Relaxed structures from a DFT study of Al on Si's site in Si2ON2 (Cmc21)

They can include metastable forms and reference structures, such as a clean host or a free molecule. Learned potentials proposed many of the starting structures, and made any amorphous part.

A periodic cell (AlN32O16Si31, charge -1), relaxed in r2SCAN:
80
Lattice="8.8846 -5.5009 0 -8.8846 -5.5009 0 0 -5.5009 -9.712" pbc="T T T"
Si 2.906 -12.93 -9.71
Si -1.576 -10.175 -9.705
Si 1.584 -10.189 -9.711
Si 7.284 -10.138 -9.69
Si 2.832 -7.422 -9.708
O -4.474 -12.554 -9.502
O 4.472 -12.51 -9.518
O 0.003 -9.863 -9.463
O -0.105 -15.206 -9.395
N -2.618 -14.443 -8.96
N -1.962 -11.688 -8.956
N 1.951 -11.696 -8.962
N 2.533 -8.967 -8.967
N -2.502 -8.927 -8.951
N 2.62 -14.403 -8.939
N 6.956 -11.678 -8.95
N 1.886 -6.259 -8.946
Si 1.582 -11.851 -7.292
Si -1.567 -11.835 -7.289
Si -5.979 -9.079 -7.295
Si -2.856 -9.075 -7.271
Si 2.855 -9.086 -7.283
Si 5.982 -9.075 -7.277
Si -1.561 -6.314 -7.28
Si 1.574 -6.334 -7.299
O 0.003 -12.175 -7.053
O -4.412 -9.406 -6.964
O 4.421 -9.404 -6.975
O -0.002 -6.626 -6.971
N -2.5 -13.066 -6.529
N 2.511 -13.076 -6.524
N -6.91 -10.327 -6.537
N -1.916 -10.318 -6.532
N 1.929 -10.331 -6.539
N 6.921 -10.31 -6.526
N -2.485 -7.562 -6.525
N 2.486 -7.58 -6.526
Si -1.557 -10.171 -4.855
Si 1.586 -10.186 -4.857
Si -6.016 -7.44 -4.859
Si -2.866 -7.423 -4.854
Si 2.876 -7.434 -4.865
Si 6.021 -7.417 -4.854
Si -1.57 -4.67 -4.859
Si 1.586 -4.688 -4.872
O 0.013 -9.845 -4.607
O -4.44 -7.113 -4.602
O 4.449 -7.092 -4.617
O 0.008 -4.364 -4.627
N -1.943 -11.676 -4.099
N 1.93 -11.713 -4.131
N -6.386 -8.949 -4.104
N -2.482 -8.93 -4.098
N 2.527 -8.945 -4.125
N 6.407 -8.924 -4.097
N -1.953 -6.176 -4.095
N 1.951 -6.194 -4.104
Si -2.87 -9.084 -2.426
Si 2.865 -9.097 -2.439
Si -7.306 -6.321 -2.444
Si -1.572 -6.333 -2.423
Si 1.585 -6.344 -2.429
Si 7.321 -6.324 -2.422
Si -2.86 -3.575 -2.425
Si 2.859 -3.581 -2.429
O 0.001 -12.17 -2.205
O -4.447 -9.402 -2.2
O 4.454 -9.392 -2.197
O 0.002 -6.657 -2.195
N 1.927 -10.319 -1.771
N -1.965 -10.327 -1.662
N -6.404 -7.582 -1.679
N -2.499 -7.572 -1.67
N 2.512 -7.576 -1.678
N 6.412 -7.576 -1.668
N -1.942 -4.822 -1.667
N 1.943 -4.83 -1.676
Si -2.912 -7.419 -0.001
Al -7.361 -4.634 -0.003
Si -2.856 -1.905 0.001

A periodic cell (AlN32O16Si31, charge +1), relaxed in r2SCAN:
80
Lattice="8.8846 -5.5009 0 -8.8846 -5.5009 0 0 -5.5009 -9.712" pbc="T T T"
Si -1.578 -10.179 -9.705
Si 7.258 -10.148 -9.692
Si 2.841 -7.439 -9.71
O -4.472 -12.581 -9.526
O 4.473 -12.546 -9.546
O 0.002 -9.885 -9.465
O -0.112 -15.266 -9.413
N -2.594 -14.431 -8.95
N 1.969 -11.693 -8.957
N 2.512 -8.967 -8.963
N 2.581 -14.39 -8.927
N -6.95 -11.748 -8.935
N -1.976 -11.684 -8.949
N 6.92 -11.675 -8.943
N -2.487 -8.929 -8.948
Si 1.579 -11.852 -7.288
Si -1.57 -11.834 -7.285
Si -5.977 -9.08 -7.281
Si -2.847 -9.078 -7.272
Si 2.854 -9.092 -7.282
Si 5.987 -9.071 -7.268
Si -1.575 -6.314 -7.279
Si 1.57 -6.336 -7.288
O 0.003 -12.164 -7.067
O -4.41 -9.393 -6.986
O 4.421 -9.382 -6.989
O -0.006 -6.615 -7.012
N -2.488 -13.067 -6.523
N 2.499 -13.079 -6.521
N -6.899 -10.332 -6.533
N -1.924 -10.32 -6.526
N 1.94 -10.335 -6.535
N 6.908 -10.315 -6.523
N -2.474 -7.568 -6.519
N 2.469 -7.586 -6.522
Si -1.562 -10.17 -4.853
Si 1.58 -10.187 -4.859
Si -6.009 -7.439 -4.86
Si -2.864 -7.423 -4.852
Si 2.878 -7.43 -4.863
Si 6.026 -7.418 -4.854
Si -1.573 -4.672 -4.86
Si 1.582 -4.685 -4.871
O 0.012 -9.863 -4.601
O -4.439 -7.125 -4.602
O 4.45 -7.114 -4.619
O 0.007 -4.383 -4.634
N -1.955 -11.672 -4.095
N 1.941 -11.71 -4.128
N -6.4 -8.944 -4.103
N -2.476 -8.928 -4.095
N 2.51 -8.941 -4.123
N 6.422 -8.92 -4.095
N -1.963 -6.173 -4.093
N 1.966 -6.189 -4.102
Si -7.305 -6.323 -2.451
Si -2.875 -9.072 -2.431
Si 2.887 -9.084 -2.449
Si -1.572 -6.331 -2.428
Si 1.577 -6.342 -2.435
Si 7.31 -6.313 -2.424
Si -2.839 -3.575 -2.428
Si 2.854 -3.588 -2.434
O 0.001 -12.091 -2.189
O -4.453 -9.359 -2.193
O 4.468 -9.352 -2.195
O 0.002 -6.647 -2.2
N 1.988 -10.331 -1.757
N -2.004 -10.33 -1.656
N -6.441 -7.592 -1.671
N -2.481 -7.574 -1.666
N 2.491 -7.581 -1.677
N 6.446 -7.584 -1.663
N -1.947 -4.827 -1.664
N 1.953 -4.835 -1.675
Si -2.898 -7.415 -0.003
Si 2.905 -7.42 -0.004
Si 1.576 -4.692 -0.002
Al -7.361 -4.634 -0.005
Si -2.849 -1.92 -0.001

A periodic cell (AlN32O16Si31, charge +1, atomic moments summing to 1.5 μB), relaxed in r2SCAN:
80
Lattice="8.8846 -5.5009 0 -8.8846 -5.5009 0 0 -5.5009 -9.712" pbc="T T T"
Si -1.579 -10.178 -9.704
Si 7.252 -10.147 -9.696
O -4.473 -12.575 -9.505
O 4.473 -12.531 -9.54
O 0 -9.872 -9.46
O -0.117 -15.252 -9.424
N -2.601 -14.431 -8.953
N -1.969 -11.683 -8.95
N 1.954 -11.702 -8.961
N 2.509 -8.968 -8.963
N -2.496 -8.929 -8.951
N 2.589 -14.395 -8.926
N -6.941 -11.742 -8.931
N 6.929 -11.675 -8.947
Si 1.571 -11.855 -7.288
Si -1.572 -11.834 -7.284
Si -5.972 -9.08 -7.271
Si -2.845 -9.077 -7.273
Si 2.858 -9.096 -7.279
Si 5.988 -9.071 -7.269
Si -1.574 -6.313 -7.283
Si 1.576 -6.337 -7.269
O -0.001 -12.174 -7.06
O -4.408 -9.399 -6.982
O 4.423 -9.401 -6.994
O -0.001 -6.631 -7.029
N -2.5 -13.064 -6.525
N 2.5 -13.078 -6.524
N -6.905 -10.328 -6.533
N -1.915 -10.317 -6.528
N 1.934 -10.337 -6.538
N 6.92 -10.311 -6.527
N -2.475 -7.566 -6.522
N 2.483 -7.588 -6.522
Si -1.558 -10.166 -4.853
Si 1.578 -10.188 -4.86
Si -6.011 -7.437 -4.86
Si -2.866 -7.421 -4.854
Si 2.885 -7.431 -4.862
Si 6.028 -7.415 -4.852
Si -1.571 -4.673 -4.86
Si 1.581 -4.683 -4.868
O 0.014 -9.848 -4.596
O -4.441 -7.112 -4.611
O 4.452 -7.106 -4.606
O 0.008 -4.375 -4.627
N -1.944 -11.673 -4.097
N 1.932 -11.712 -4.131
N -6.393 -8.945 -4.105
N -2.483 -8.927 -4.098
N 2.521 -8.945 -4.124
N 6.417 -8.922 -4.096
N -1.959 -6.173 -4.095
N 1.961 -6.192 -4.103
Si 2.895 -9.084 -2.454
Si -7.311 -6.332 -2.458
Si -2.88 -9.072 -2.432
Si -1.575 -6.334 -2.427
Si 1.571 -6.343 -2.436
Si 7.307 -6.31 -2.423
Si -2.836 -3.575 -2.427
Si 2.856 -3.592 -2.437
O 0.001 -12.094 -2.176
O -4.455 -9.374 -2.189
O 4.469 -9.363 -2.187
O -0.001 -6.659 -2.2
N 1.993 -10.336 -1.755
N -2 -10.326 -1.659
N -6.433 -7.591 -1.673
N -2.497 -7.569 -1.668
N 2.49 -7.586 -1.678
N 6.436 -7.58 -1.666
N -1.941 -4.826 -1.665
N 1.945 -4.835 -1.676
Si -2.897 -7.412 -0.002
Si 2.912 -7.415 -0.005
Si 1.567 -4.697 -0.004
Al -7.372 -4.622 -0.004
Si -2.848 -1.917 -0.002
Si 2.853 -1.948 -0.004

A periodic cell (AlN32O16Si31, atomic moments summing to 0.7 μB), relaxed in r2SCAN:
80
Lattice="8.8846 -5.5009 0 -8.8846 -5.5009 0 0 -5.5009 -9.712" pbc="T T T"
Si -1.581 -10.178 -9.706
Si 7.261 -10.144 -9.693
Si 2.838 -7.433 -9.707
O -4.475 -12.567 -9.508
O 4.472 -12.527 -9.525
O -0.002 -9.868 -9.462
O -0.113 -15.235 -9.427
N -2.609 -14.436 -8.956
N -1.968 -11.687 -8.953
N 1.954 -11.694 -8.96
N 2.519 -8.967 -8.966
N -2.501 -8.931 -8.951
N 2.592 -14.392 -8.929
N 6.942 -11.679 -8.948
N 1.912 -6.249 -8.936
Si 1.575 -11.851 -7.288
Si -1.571 -11.835 -7.286
Si -5.978 -9.078 -7.28
Si -2.853 -9.077 -7.273
Si 2.852 -9.09 -7.283
Si 5.981 -9.074 -7.273
Si -1.574 -6.314 -7.279
Si 1.566 -6.335 -7.286
O 0 -12.175 -7.059
O -4.413 -9.406 -6.977
O 4.417 -9.398 -6.984
O -0.008 -6.622 -6.99
N -2.502 -13.067 -6.529
N 2.506 -13.075 -6.523
N -6.91 -10.327 -6.534
N -1.918 -10.318 -6.531
N 1.927 -10.331 -6.537
N 6.913 -10.313 -6.526
N -2.486 -7.565 -6.523
N 2.477 -7.583 -6.525
Si -1.563 -10.172 -4.854
Si 1.578 -10.184 -4.857
Si -6.013 -7.436 -4.859
Si -2.867 -7.423 -4.853
Si 2.874 -7.427 -4.863
Si 6.02 -7.42 -4.855
Si -1.576 -4.672 -4.86
Si 1.576 -4.683 -4.87
O 0.008 -9.854 -4.597
O -4.441 -7.115 -4.6
O 4.445 -7.1 -4.615
O 0.002 -4.365 -4.63
N -1.952 -11.677 -4.099
N 1.934 -11.709 -4.129
N -6.397 -8.944 -4.104
N -2.485 -8.931 -4.099
N 2.513 -8.939 -4.123
N 6.405 -8.924 -4.097
N -1.955 -6.176 -4.096
N 1.951 -6.189 -4.103
Si -2.878 -9.079 -2.431
Si 2.88 -9.085 -2.447
Si -7.311 -6.322 -2.449
Si -1.576 -6.334 -2.426
Si 1.573 -6.342 -2.432
Si 7.307 -6.318 -2.426
Si -2.85 -3.577 -2.427
Si 2.852 -3.586 -2.433
O -0.002 -12.124 -2.194
O -4.456 -9.383 -2.196
O 4.459 -9.377 -2.193
O -0.002 -6.659 -2.193
N 1.962 -10.325 -1.761
N -1.992 -10.33 -1.66
N -6.427 -7.586 -1.673
N -2.499 -7.574 -1.67
N 2.502 -7.576 -1.679
N 6.424 -7.58 -1.666
N -1.944 -4.826 -1.668
N 1.939 -4.83 -1.676
Si -2.905 -7.416 -0.003
Si 2.906 -7.417 -0.002
Si 1.572 -4.689 -0.001
Al -7.366 -4.63 -0.002
Si -2.852 -1.914 0

A periodic cell (AlN64O32Si63, charge -1), relaxed in r2SCAN:
160
Lattice="-8.8846 0 9.712 8.8846 0 9.712 -8.8846 11.0019 0" pbc="T T T"
Si -2.901 3.588 0.002
N -6.351 7.536 0.748
Si -2.9 1.93 2.432
Si -1.57 4.674 2.423
Si -6.01 7.425 2.427
Si -7.309 10.171 2.415
O -4.436 7.099 2.691
O -8.89 9.872 2.723
N -1.962 0.694 3.182
N 1.965 0.683 3.178
N -2.504 3.442 3.18
N -6.939 6.183 3.181
N -6.392 8.922 3.194
Si -1.572 0.837 4.849
Si 1.579 0.827 4.84
Si -6.009 3.582 4.849
Si -2.868 3.588 4.855
Si -7.309 6.328 4.856
Si -1.568 6.338 4.852
Si -11.755 9.087 4.854
Si -6.018 9.076 4.857
O 0.003 1.151 5.09
O -4.438 3.925 5.093
O -8.881 6.658 5.102
O -4.444 9.402 5.108
N -6.364 2.071 5.582
N -2.489 2.081 5.609
N 2.495 2.069 5.612
N -6.942 4.818 5.609
N -1.939 4.829 5.607
N -6.384 7.566 5.615
N -2.495 7.577 5.612
N -10.835 10.331 5.612
N -6.941 10.321 5.611
Si -6.022 1.912 7.272
Si -2.868 1.933 7.281
Si 2.862 1.925 7.282
Si -7.304 4.664 7.287
Si -1.569 4.681 7.281
Si 1.574 4.678 7.281
Si -11.754 7.428 7.285
Si -6.016 7.423 7.287
Si -2.869 7.431 7.286
Si -10.461 10.183 7.285
Si -7.314 10.178 7.281
Si -1.569 10.181 7.291
O -4.435 1.616 7.512
O 4.435 1.607 7.525
O -8.883 4.349 7.527
O 0.002 4.357 7.526
O -4.441 7.1 7.53
O -8.888 9.854 7.527
N -6.96 0.69 7.939
N -1.944 0.691 8.041
N 1.937 0.685 8.04
N -6.369 3.437 8.036
N -2.481 3.437 8.039
N 2.488 3.432 8.039
N -10.827 6.187 8.04
N -6.945 6.184 8.036
N -1.939 6.19 8.039
N 1.947 6.183 8.035
N -11.383 8.938 8.038
N -6.387 8.937 8.035
N -2.504 8.938 8.041
Si -1.583 0.837 9.716
Si 1.567 0.832 9.713
Al -7.356 0.87 9.714
Si 7.277 0.857 9.73
Si -5.98 3.586 9.719
Si -2.86 3.6 9.71
Si 2.855 3.585 9.711
Si -10.459 6.333 9.713
Si -7.313 6.328 9.71
Si -1.561 6.34 9.712
Si 1.579 6.33 9.709
Si -14.92 9.079 9.719
Si -11.766 9.086 9.71
Si -6.02 9.082 9.709
Si -2.872 9.087 9.715
O -4.412 4.003 9.921
O 4.417 3.958 9.944
O -13.334 9.401 9.946
O -0.007 1.159 9.962
O -8.994 1.271 10.029
O -8.886 6.655 9.96
O 0.009 6.68 9.952
O -4.448 9.403 9.957
N -6.275 2.12 10.494
N -2.514 2.08 10.471
N 2.501 2.069 10.466
N 6.275 2.067 10.461
N -10.836 4.821 10.464
N -6.932 4.83 10.463
N -1.911 4.825 10.468
N 1.911 4.81 10.461
N -11.382 7.578 10.469
N -6.389 7.573 10.462
N -2.496 7.574 10.467
N -15.854 10.248 10.486
N -10.838 10.328 10.47
N -6.948 10.322 10.464
N -1.958 10.325 10.473
Si -5.989 1.937 12.137
Si 2.856 1.925 12.145
Si -7.304 4.665 12.133
Si -1.566 4.683 12.145
Si 1.568 4.677 12.139
Si -11.754 7.429 12.142
Si -6.014 7.421 12.133
Si -2.868 7.432 12.14
Si -10.457 10.181 12.141
Si -7.316 10.174 12.138
Si -1.569 10.188 12.141
Si -2.867 1.932 12.153
O 4.42 1.6 12.43
O -8.883 4.354 12.379
O 0.001 4.351 12.406
O -4.44 7.096 12.378
O -8.887 9.835 12.376
O -4.421 1.607 12.463
N -1.923 0.693 12.894
N 1.922 0.686 12.888
N -6.382 3.442 12.913
N -2.493 3.446 12.9
N 2.499 3.441 12.887
N -10.821 6.189 12.891
N -6.942 6.183 12.889
N -1.94 6.193 12.896
N -11.387 8.942 12.895
N -6.379 8.934 12.88
N -2.501 8.941 12.894
Si -1.566 0.834 14.573
Si 1.575 0.826 14.572
Si -6.014 3.58 14.575
Si -2.869 3.585 14.574
Si -7.307 6.33 14.562
Si -1.569 6.336 14.57
Si -11.755 9.088 14.57
Si -6.017 9.075 14.557
O 0.003 1.165 14.819
O -4.44 3.909 14.828
O -8.88 6.661 14.811
O -4.444 9.405 14.808
N -2.496 2.075 15.325
N -6.941 4.824 15.323
N -1.942 4.828 15.326
N -6.377 7.563 15.315
N -2.494 7.578 15.324
N -10.832 10.328 15.325
N -6.961 10.297 15.289
Si -2.873 1.924 16.999
Si -1.571 4.673 17.001
Si -6.014 7.431 16.994
Si -7.31 10.188 16.982
O -4.439 7.096 17.235
O -8.888 9.83 17.222
N -6.389 8.931 17.743
N -1.966 0.68 17.757
N -2.508 3.439 17.755

A periodic cell (AlN32O16Si31, net moment 1 μB), relaxed in HSE06:
80
Lattice="8.8846 -5.5009 0 -8.8846 -5.5009 0 0 -5.5009 -9.712" pbc="T T T"
Si 7.252 -10.137 -9.689
O 4.479 -12.646 -9.484
O -4.467 -12.55 -9.51
O 0.013 -9.878 -9.465
O -0.128 -15.211 -9.389
N -2.623 -14.436 -8.953
N -1.957 -11.693 -8.955
N 1.966 -11.691 -8.952
N 2.531 -8.959 -8.962
N -2.452 -8.933 -8.955
N 2.495 -14.359 -8.912
N -6.95 -11.735 -8.928
N 6.922 -11.67 -8.945
Si -1.571 -11.84 -7.287
Si 1.576 -11.829 -7.274
Si -2.838 -9.08 -7.291
Si 2.861 -9.076 -7.277
Si 5.979 -9.073 -7.271
Si -1.577 -6.315 -7.279
Si 1.565 -6.341 -7.291
Si -5.997 -9.085 -7.208
O 0.006 -12.161 -7.063
O -4.428 -9.421 -7.116
O 4.42 -9.396 -6.973
O -0.011 -6.631 -7.017
N -2.491 -13.072 -6.522
N 2.496 -13.075 -6.516
N -6.932 -10.326 -6.517
N -1.942 -10.329 -6.525
N 1.937 -10.324 -6.533
N 6.911 -10.317 -6.523
N -2.494 -7.575 -6.527
N 2.478 -7.575 -6.52
Si -1.561 -10.173 -4.852
Si 1.579 -10.171 -4.853
Si -2.87 -7.429 -4.854
Si 2.881 -7.423 -4.864
Si -1.585 -4.674 -4.856
Si -6.021 -7.429 -4.841
Si 6.02 -7.416 -4.85
Si 1.559 -4.684 -4.847
O 0.008 -9.839 -4.619
O -4.446 -7.122 -4.62
O 4.449 -7.082 -4.62
O -0.01 -4.366 -4.616
N -1.94 -11.677 -4.095
N 1.93 -11.699 -4.128
N -6.402 -8.941 -4.101
N -2.489 -8.934 -4.099
N 2.524 -8.931 -4.124
N 6.396 -8.925 -4.096
N -1.963 -6.18 -4.097
N 1.951 -6.187 -4.101
Si 2.881 -9.095 -2.451
Si -2.877 -9.083 -2.428
Si -7.301 -6.319 -2.445
Si -1.575 -6.34 -2.428
Si 1.57 -6.339 -2.437
Si 7.324 -6.316 -2.421
Si -2.853 -3.576 -2.425
Si 2.861 -3.58 -2.427
O 0.008 -12.126 -2.183
O -4.452 -9.394 -2.203
O 4.46 -9.372 -2.177
O 0 -6.661 -2.198
N 1.958 -10.318 -1.769
N -1.984 -10.329 -1.658
N -6.416 -7.587 -1.675
N -2.494 -7.578 -1.668
N 2.511 -7.569 -1.684
N 6.428 -7.578 -1.668
N -1.94 -4.829 -1.671
N 1.955 -4.838 -1.671
Al -7.436 -4.704 -0.051
Si -2.908 -7.419 -0.002
Si 2.916 -7.35 -0.044
Si -1.56 -4.693 -0.002
Si 1.582 -4.671 -0.005
Si -2.819 -1.93 -0.004
Si 2.851 -1.92 -0.001

A periodic cell (AlN32O16Si31, charge -1), relaxed in HSE06:
80
Lattice="8.8846 -5.5009 0 -8.8846 -5.5009 0 0 -5.5009 -9.712" pbc="T T T"
Si 2.904 -12.928 -9.709
Si -1.575 -10.175 -9.706
Si 1.582 -10.189 -9.711
Si 7.28 -10.143 -9.692
Si 2.834 -7.423 -9.708
O -4.472 -12.561 -9.503
O 4.472 -12.52 -9.518
O 0.002 -9.868 -9.467
O -0.109 -15.22 -9.406
N -2.609 -14.438 -8.958
N -1.963 -11.684 -8.954
N 1.953 -11.692 -8.959
N 2.526 -8.965 -8.964
N -2.498 -8.926 -8.951
N 2.614 -14.395 -8.933
N 6.95 -11.679 -8.946
N 1.895 -6.262 -8.939
Si -1.568 -11.835 -7.287
Si 1.58 -11.849 -7.291
Si -5.979 -9.077 -7.292
Si -2.855 -9.075 -7.272
Si 2.856 -9.087 -7.282
Si 5.983 -9.075 -7.277
Si -1.561 -6.315 -7.278
Si 1.573 -6.335 -7.296
O 0.001 -12.169 -7.056
O -4.41 -9.4 -6.969
O 4.423 -9.398 -6.981
O -0.003 -6.622 -6.976
N -2.496 -13.069 -6.526
N 2.506 -13.077 -6.522
N -6.907 -10.328 -6.534
N -1.92 -10.32 -6.529
N 1.933 -10.333 -6.537
N 6.918 -10.313 -6.525
N -2.481 -7.566 -6.522
N 2.482 -7.585 -6.525
Si -1.557 -10.171 -4.853
Si 1.586 -10.185 -4.857
Si -6.015 -7.438 -4.86
Si -2.866 -7.422 -4.853
Si 2.875 -7.432 -4.866
Si 6.021 -7.417 -4.853
Si -1.569 -4.67 -4.859
Si 1.586 -4.687 -4.872
O 0.013 -9.851 -4.611
O -4.439 -7.117 -4.608
O 4.449 -7.097 -4.623
O 0.008 -4.368 -4.633
N -1.948 -11.674 -4.097
N 1.936 -11.709 -4.129
N -6.39 -8.945 -4.103
N -2.478 -8.927 -4.097
N 2.522 -8.94 -4.125
N 6.41 -8.922 -4.096
N -1.956 -6.172 -4.093
N 1.955 -6.191 -4.101
Si -2.872 -9.083 -2.427
Si 2.867 -9.098 -2.441
Si -7.306 -6.321 -2.444
Si -1.572 -6.333 -2.423
Si 1.584 -6.344 -2.428
Si 7.32 -6.324 -2.421
Si -2.86 -3.575 -2.425
Si 2.86 -3.581 -2.429
O 0.001 -12.163 -2.211
O -4.447 -9.396 -2.206
O 4.455 -9.386 -2.203
O 0.002 -6.651 -2.2
N 1.938 -10.324 -1.77
N -1.971 -10.329 -1.664
N -6.407 -7.585 -1.679
N -2.497 -7.575 -1.667
N 2.507 -7.579 -1.677
N 6.415 -7.579 -1.667
N -1.946 -4.824 -1.667
N 1.947 -4.832 -1.674
Si -2.91 -7.417 0
Al -7.357 -4.636 -0.002
Si -2.856 -1.906 0

A periodic cell (AlN32O16Si31, net moment 1 μB), relaxed in HSE06:
80
Lattice="8.8846 -5.5009 0 -8.8846 -5.5009 0 0 -5.5009 -9.712" pbc="T T T"
Si -2.883 -12.913 -9.71
Si -1.581 -10.171 -9.705
Si 7.248 -10.162 -9.697
O -4.464 -12.549 -9.474
O 4.457 -12.527 -9.52
O -0.004 -9.853 -9.466
O -0.125 -15.313 -9.363
N -2.599 -14.432 -8.957
N -1.955 -11.682 -8.95
N 1.943 -11.695 -8.962
N 2.499 -8.954 -8.962
N -2.51 -8.929 -8.952
N 2.6 -14.403 -8.928
N -6.896 -11.724 -8.927
N 6.904 -11.682 -8.949
Si -1.565 -11.83 -7.281
Si 1.574 -11.846 -7.289
Si -5.975 -9.061 -7.283
Si -2.855 -9.081 -7.271
Si 2.86 -9.097 -7.276
Si 5.993 -9.073 -7.273
Si -1.581 -6.322 -7.295
Si 1.581 -6.336 -7.219
O 0.009 -6.656 -7.109
O 0.003 -12.171 -7.05
O -4.416 -9.399 -6.97
O 4.426 -9.405 -7.008
N -2.496 -13.067 -6.528
N 2.506 -13.071 -6.521
N -6.906 -10.325 -6.531
N -1.921 -10.319 -6.524
N 1.926 -10.327 -6.538
N 6.933 -10.319 -6.534
N -2.469 -7.573 -6.519
N 2.508 -7.58 -6.518
Si 1.58 -10.18 -4.857
Si -6.008 -7.428 -4.859
Si -2.862 -7.421 -4.852
Si 6.034 -7.417 -4.853
Si -1.571 -4.672 -4.862
Si 1.584 -4.68 -4.857
Si -1.556 -10.17 -4.848
Si 2.898 -7.429 -4.846
O 0.013 -9.839 -4.607
O -4.436 -7.109 -4.611
O 4.463 -7.087 -4.612
O 0.009 -4.369 -4.641
N -1.931 -11.678 -4.096
N 1.931 -11.707 -4.131
N -6.385 -8.94 -4.107
N -2.487 -8.929 -4.096
N 2.53 -8.941 -4.131
N 6.409 -8.926 -4.1
N -1.947 -6.175 -4.097
N 1.952 -6.192 -4.104
Si 2.879 -9.101 -2.451
Si -7.317 -6.317 -2.456
Si -2.876 -9.082 -2.429
Si 1.572 -6.356 -2.43
Si -1.576 -6.331 -2.425
Si 7.317 -6.327 -2.42
Si -2.857 -3.58 -2.43
Si 2.857 -3.598 -2.439
O 0.001 -12.162 -2.182
O -4.453 -9.387 -2.186
O 4.459 -9.394 -2.199
O -0.005 -6.661 -2.193
N 1.94 -10.325 -1.777
N -1.973 -10.327 -1.667
N -6.416 -7.591 -1.681
N -2.507 -7.57 -1.668
N 2.493 -7.593 -1.675
N 6.408 -7.581 -1.672
N -1.942 -4.824 -1.665
N 1.941 -4.84 -1.678
Al 1.499 -10.06 -0.051
Si 2.9 -7.425 -0.002
Si 1.561 -4.7 -0.007
Si 2.899 -1.988 -0.04
Si -2.875 -1.919 -0.008

A periodic cell (AlN32O16Si31, charge +1, net moment 2 μB), relaxed in HSE06:
80
Lattice="8.8846 -5.5009 0 -8.8846 -5.5009 0 0 -5.5009 -9.712" pbc="T T T"
Al 1.489 -15.558 -9.687
Si -2.887 -12.909 -9.707
Si 2.913 -12.914 -9.709
Si -1.577 -10.179 -9.7
Si 7.218 -10.151 -9.707
O -0.14 -15.266 -9.468
O -4.473 -12.542 -9.488
O 4.47 -12.542 -9.547
O 0 -9.865 -9.462
N -2.611 -14.427 -8.954
N 1.953 -11.699 -8.96
N 6.914 -11.675 -8.955
N 2.494 -8.956 -8.958
N 2.609 -14.399 -8.919
N -6.909 -11.729 -8.927
N -1.963 -11.682 -8.945
N -2.494 -8.93 -8.949
Si 1.567 -11.854 -7.289
Si -1.569 -11.836 -7.277
Si -5.955 -9.068 -7.264
Si -2.837 -9.078 -7.269
Si 2.863 -9.102 -7.273
Si 5.99 -9.074 -7.271
Si -1.585 -6.315 -7.297
Si 1.577 -6.339 -7.208
O 0.001 -12.179 -7.055
O 0.006 -6.641 -7.103
O -4.4 -9.405 -6.978
O 4.423 -9.407 -7
N -2.502 -13.07 -6.521
N 2.508 -13.073 -6.526
N -6.896 -10.327 -6.53
N -1.913 -10.321 -6.522
N 1.927 -10.332 -6.538
N 6.929 -10.317 -6.532
N -2.467 -7.568 -6.521
N 2.496 -7.588 -6.516
Si 1.564 -10.185 -4.87
Si -5.997 -7.433 -4.869
Si -2.861 -7.42 -4.856
Si 2.89 -7.42 -4.853
Si -1.571 -4.677 -4.863
Si 1.578 -4.674 -4.861
Si -1.566 -10.168 -4.848
Si 6.029 -7.423 -4.85
O 0.009 -9.851 -4.583
O -4.436 -7.107 -4.61
O 4.453 -7.117 -4.594
O 0.008 -4.372 -4.64
N -1.945 -11.677 -4.096
N 1.936 -11.706 -4.134
N -6.4 -8.931 -4.103
N -2.49 -8.926 -4.096
N 2.506 -8.94 -4.119
N 6.414 -8.929 -4.096
N -1.95 -6.175 -4.096
N 1.957 -6.185 -4.102
Si 2.94 -9.039 -2.479
Si -7.329 -6.382 -2.49
Si -2.89 -9.065 -2.433
Si -1.577 -6.336 -2.427
Si 1.557 -6.343 -2.436
Si 7.284 -6.304 -2.423
Si -2.823 -3.585 -2.427
Si 2.856 -3.604 -2.444
O -0.004 -12.044 -2.163
O -4.464 -9.367 -2.185
O 4.473 -9.397 -2.182
O -0.005 -6.67 -2.196
N -2.025 -10.327 -1.666
N 2.025 -10.35 -1.746
N -6.431 -7.585 -1.673
N -2.508 -7.566 -1.664
N 2.479 -7.598 -1.673
N 6.435 -7.588 -1.669
N -1.936 -4.832 -1.661
N 1.94 -4.837 -1.676
Si 1.558 -4.704 -0.004
Si 2.898 -1.996 -0.025
Si -2.852 -1.925 -0.004
